Relaxed structures: InSe

In InSe, every Se atom was replaced by S or Te. Each began in the structure of InSe, and the atoms and the lattice relaxed within its symmetry.

InS (C2/m), relaxed in PBE+D3(BJ) (GPAW):
{"group": "C2/m", "cell": {"a": 11.649, "b": 3.962, "c": 4.245, "beta": 110.96}, "sites": [["In", "4i", 0.1178, 0, 0.9931], ["S", "4i", 0.1544, 0.5, 0.6427]]}

InTe (C2/m), relaxed in PBE+D3(BJ) (GPAW):
{"group": "C2/m", "cell": {"a": 12.33, "b": 4.44, "c": 4.705, "beta": 110.09}, "sites": [["In", "4i", 0.1117, 0, 0.9759], ["Te", "4i", 0.1504, 0.5, 0.6199]]}

InTe (C2/m), held on the lattice of InSe, relaxed in PBE+D3(BJ) (GPAW):
{"group": "C2/m", "cell": {"a": 11.847, "b": 4.127, "c": 4.504, "beta": 110.77}, "sites": [["In", "4i", 0.1131, 0, 0.9887], ["Te", "4i", 0.1452, 0.5, 0.5937]]}
